Relaxed structures: Rb2Ca2SbBi

A uniaxial stress strained Rb2Ca2SbBi along [100]. Positive strain is tensile. The atoms and the rest of the lattice relaxed, so that the only stress is the imposed one.

Rb2Ca2SbBi (P4mm), relaxed in LDA (GPAW):
{"group": "P4mm", "cell": {"a": 5.277, "c": 8.305}, "sites": [["Bi", "1a", 0, 0, 0.4328], ["Ca", "2c", 0, 0.5, 0.6397], ["Rb", "1a", 0, 0, 0.9977], ["Rb", "1b", 0.5, 0.5, 0.2715], ["Sb", "1b", 0.5, 0.5, 0.8354]]}

Rb2Ca2SbBi (P4mm), relaxed in r2SCAN+D4 (our DFT code):
{"group": "P4mm", "cell": {"a": 5.404, "c": 8.551}, "sites": [["Bi", "1a", 0, 0, 0.4363], ["Ca", "2c", 0, 0.5, 0.6394], ["Rb", "1a", 0, 0, 0.9992], ["Rb", "1b", 0.5, 0.5, 0.2702], ["Sb", "1b", 0.5, 0.5, 0.8321]]}

Rb2Ca2SbBi (P4mm), -3% uniaxial strain along [100], relaxed in r2SCAN (our DFT code):
{"group": "Pmm2", "cell": {"a": 5.261, "b": 5.423, "c": 8.692}, "sites": [["Bi", "1a", 0, 0, 0.4343], ["Ca", "1b", 0, 0.5, 0.6362], ["Ca", "1c", 0.5, 0, 0.6426], ["Rb", "1a", 0, 0, 0], ["Rb", "1d", 0.5, 0.5, 0.2693], ["Sb", "1d", 0.5, 0.5, 0.8343]]}

Rb2Ca2SbBi (P4mm), -3% uniaxial strain along [100], relaxed in PBEsol (our DFT code):
{"group": "Pmm2", "cell": {"a": 5.202, "b": 5.363, "c": 8.592}, "sites": [["Bi", "1a", 0, 0, 0.432], ["Ca", "1b", 0, 0.5, 0.6362], ["Ca", "1c", 0.5, 0, 0.6431], ["Rb", "1a", 0, 0, 0.999], ["Rb", "1d", 0.5, 0.5, 0.2701], ["Sb", "1d", 0.5, 0.5, 0.8364]]}

Rb2Ca2SbBi (P4mm), -3% uniaxial strain along [100], relaxed in LDA (GPAW):
{"group": "Pmm2", "cell": {"a": 5.119, "b": 5.279, "c": 8.42}, "sites": [["Bi", "1a", 0, 0, 0.4297], ["Ca", "1b", 0, 0.5, 0.6358], ["Ca", "1c", 0.5, 0, 0.6435], ["Rb", "1a", 0, 0, 0.999], ["Rb", "1d", 0.5, 0.5, 0.27], ["Sb", "1d", 0.5, 0.5, 0.8388]]}

Rb2Ca2SbBi (P4mm), -3% uniaxial strain along [100], relaxed in r2SCAN+D4 (our DFT code):
{"group": "Pmm2", "cell": {"a": 5.242, "b": 5.405, "c": 8.665}, "sites": [["Bi", "1a", 0, 0, 0.4333], ["Ca", "1b", 0, 0.5, 0.636], ["Ca", "1c", 0.5, 0, 0.6427], ["Rb", "1a", 0, 0, 0.0002], ["Rb", "1d", 0.5, 0.5, 0.269], ["Sb", "1d", 0.5, 0.5, 0.8354]]}

Rb2Ca2SbBi (P4mm), -1.5% uniaxial strain along [100], relaxed in r2SCAN (our DFT code):
{"group": "Pmm2", "cell": {"a": 5.343, "b": 5.422, "c": 8.635}, "sites": [["Bi", "1a", 0, 0, 0.4357], ["Ca", "1b", 0, 0.5, 0.6379], ["Ca", "1c", 0.5, 0, 0.6409], ["Rb", "1a", 0, 0, 0.9995], ["Rb", "1d", 0.5, 0.5, 0.2699], ["Sb", "1d", 0.5, 0.5, 0.8328]]}

Rb2Ca2SbBi (P4mm), -1.5% uniaxial strain along [100], relaxed in PBEsol (our DFT code):
{"group": "Pmm2", "cell": {"a": 5.282, "b": 5.361, "c": 8.534}, "sites": [["Bi", "1a", 0, 0, 0.4335], ["Ca", "1b", 0, 0.5, 0.638], ["Ca", "1c", 0.5, 0, 0.6413], ["Rb", "1a", 0, 0, 0.9985], ["Rb", "1d", 0.5, 0.5, 0.2708], ["Sb", "1d", 0.5, 0.5, 0.8347]]}

Rb2Ca2SbBi (P4mm), -1.5% uniaxial strain along [100], relaxed in LDA (GPAW):
{"group": "Pmm2", "cell": {"a": 5.198, "b": 5.277, "c": 8.363}, "sites": [["Bi", "1a", 0, 0, 0.4312], ["Ca", "1b", 0, 0.5, 0.6378], ["Ca", "1c", 0.5, 0, 0.6415], ["Rb", "1a", 0, 0, 0.9983], ["Rb", "1d", 0.5, 0.5, 0.2708], ["Sb", "1d", 0.5, 0.5, 0.8372]]}

Rb2Ca2SbBi (P4mm), -1.5% uniaxial strain along [100], relaxed in r2SCAN+D4 (our DFT code):
{"group": "Pmm2", "cell": {"a": 5.323, "b": 5.403, "c": 8.608}, "sites": [["Bi", "1a", 0, 0, 0.4348], ["Ca", "1b", 0, 0.5, 0.6378], ["Ca", "1c", 0.5, 0, 0.641], ["Rb", "1a", 0, 0, 0.9996], ["Rb", "1d", 0.5, 0.5, 0.2697], ["Sb", "1d", 0.5, 0.5, 0.8338]]}

Rb2Ca2SbBi (P4mm), +1.5% uniaxial strain along [100], relaxed in r2SCAN (our DFT code):
{"group": "Pmm2", "cell": {"a": 5.428, "b": 5.506, "c": 8.518}, "sites": [["Bi", "1a", 0, 0, 0.561], ["Ca", "1b", 0, 0.5, 0.3619], ["Ca", "1c", 0.5, 0, 0.3592], ["Rb", "1a", 0, 0, 0.0012], ["Rb", "1d", 0.5, 0.5, 0.7292], ["Sb", "1d", 0.5, 0.5, 0.1708]]}

Rb2Ca2SbBi (P4mm), +1.5% uniaxial strain along [100], relaxed in PBEsol (our DFT code):
{"group": "Pmm2", "cell": {"a": 5.367, "b": 5.443, "c": 8.416}, "sites": [["Bi", "1a", 0, 0, 0.5631], ["Ca", "1b", 0, 0.5, 0.3617], ["Ca", "1c", 0.5, 0, 0.3589], ["Rb", "1a", 0, 0, 0.0022], ["Rb", "1d", 0.5, 0.5, 0.7284], ["Sb", "1d", 0.5, 0.5, 0.1691]]}

Rb2Ca2SbBi (P4mm), +1.5% uniaxial strain along [100], relaxed in LDA (GPAW):
{"group": "Pmm2", "cell": {"a": 5.28, "b": 5.356, "c": 8.245}, "sites": [["Bi", "1a", 0, 0, 0.5654], ["Ca", "1b", 0, 0.5, 0.362], ["Ca", "1c", 0.5, 0, 0.3586], ["Rb", "1a", 0, 0, 0.0028], ["Rb", "1d", 0.5, 0.5, 0.7279], ["Sb", "1d", 0.5, 0.5, 0.1665]]}

Rb2Ca2SbBi (P4mm), +1.5% uniaxial strain along [100], relaxed in r2SCAN+D4 (our DFT code):
{"group": "Pmm2", "cell": {"a": 5.408, "b": 5.486, "c": 8.493}, "sites": [["Bi", "1a", 0, 0, 0.562], ["Ca", "1b", 0, 0.5, 0.362], ["Ca", "1c", 0.5, 0, 0.3592], ["Rb", "1a", 0, 0, 0.0012], ["Rb", "1d", 0.5, 0.5, 0.7293], ["Sb", "1d", 0.5, 0.5, 0.1697]]}

Rb2Ca2SbBi (P4mm), +3% uniaxial strain along [100], relaxed in r2SCAN (our DFT code):
{"group": "Pmm2", "cell": {"a": 5.435, "b": 5.587, "c": 8.459}, "sites": [["Bi", "1a", 0, 0, 0.5591], ["Ca", "1b", 0, 0.5, 0.363], ["Ca", "1c", 0.5, 0, 0.3581], ["Rb", "1a", 0, 0, 0.0015], ["Rb", "1d", 0.5, 0.5, 0.7288], ["Sb", "1d", 0.5, 0.5, 0.1727]]}

Rb2Ca2SbBi (P4mm), +3% uniaxial strain along [100], relaxed in PBEsol (our DFT code):
{"group": "Pmm2", "cell": {"a": 5.374, "b": 5.523, "c": 8.356}, "sites": [["Bi", "1a", 0, 0, 0.5611], ["Ca", "1b", 0, 0.5, 0.363], ["Ca", "1c", 0.5, 0, 0.3576], ["Rb", "1a", 0, 0, 0.0024], ["Rb", "1d", 0.5, 0.5, 0.7281], ["Sb", "1d", 0.5, 0.5, 0.1711]]}

Rb2Ca2SbBi (P4mm), +3% uniaxial strain along [100], relaxed in LDA (GPAW):
{"group": "Pmm2", "cell": {"a": 5.287, "b": 5.436, "c": 8.185}, "sites": [["Bi", "1a", 0, 0, 0.5634], ["Ca", "1b", 0, 0.5, 0.3634], ["Ca", "1c", 0.5, 0, 0.3571], ["Rb", "1a", 0, 0, 0.0032], ["Rb", "1d", 0.5, 0.5, 0.7275], ["Sb", "1d", 0.5, 0.5, 0.1686]]}

Rb2Ca2SbBi (P4mm), +3% uniaxial strain along [100], relaxed in r2SCAN+D4 (our DFT code):
{"group": "Pmm2", "cell": {"a": 5.414, "b": 5.567, "c": 8.435}, "sites": [["Bi", "1a", 0, 0, 0.5602], ["Ca", "1b", 0, 0.5, 0.3632], ["Ca", "1c", 0.5, 0, 0.358], ["Rb", "1a", 0, 0, 0.0015], ["Rb", "1d", 0.5, 0.5, 0.7289], ["Sb", "1d", 0.5, 0.5, 0.1716]]}

Rb2Ca2SbBi (P4mm), +3% uniaxial strain along [100], other dimensions held, relaxed in r2SCAN (our DFT code):
{"group": "Pmm2", "cell": {"a": 5.424, "b": 5.587, "c": 8.577}, "sites": [["Bi", "1a", 0, 0, 0.559], ["Ca", "1b", 0, 0.5, 0.3631], ["Ca", "1c", 0.5, 0, 0.3581], ["Rb", "1a", 0, 0, 0.0012], ["Rb", "1d", 0.5, 0.5, 0.729], ["Sb", "1d", 0.5, 0.5, 0.1729]]}

Rb2Ca2SbBi (P4mm), +3% uniaxial strain along [100], other dimensions held, relaxed in PBEsol (our DFT code):
{"group": "Pmm2", "cell": {"a": 5.362, "b": 5.523, "c": 8.476}, "sites": [["Bi", "1a", 0, 0, 0.561], ["Ca", "1b", 0, 0.5, 0.3631], ["Ca", "1c", 0.5, 0, 0.3575], ["Rb", "1a", 0, 0, 0.0021], ["Rb", "1d", 0.5, 0.5, 0.7283], ["Sb", "1d", 0.5, 0.5, 0.1712]]}

Rb2Ca2SbBi (P4mm), +3% uniaxial strain along [100], other dimensions held, relaxed in LDA (GPAW):
{"group": "Pmm2", "cell": {"a": 5.277, "b": 5.436, "c": 8.304}, "sites": [["Bi", "1a", 0, 0, 0.5633], ["Ca", "1b", 0, 0.5, 0.3636], ["Ca", "1c", 0.5, 0, 0.3571], ["Rb", "1a", 0, 0, 0.0025], ["Rb", "1d", 0.5, 0.5, 0.7281], ["Sb", "1d", 0.5, 0.5, 0.1687]]}

Rb2Ca2SbBi (P4mm), +3% uniaxial strain along [100], other dimensions held, relaxed in r2SCAN+D4 (our DFT code):
{"group": "Pmm2", "cell": {"a": 5.404, "b": 5.567, "c": 8.551}, "sites": [["Bi", "1a", 0, 0, 0.5601], ["Ca", "1b", 0, 0.5, 0.3632], ["Ca", "1c", 0.5, 0, 0.3579], ["Rb", "1a", 0, 0, 0.0011], ["Rb", "1d", 0.5, 0.5, 0.7293], ["Sb", "1d", 0.5, 0.5, 0.1717]]}
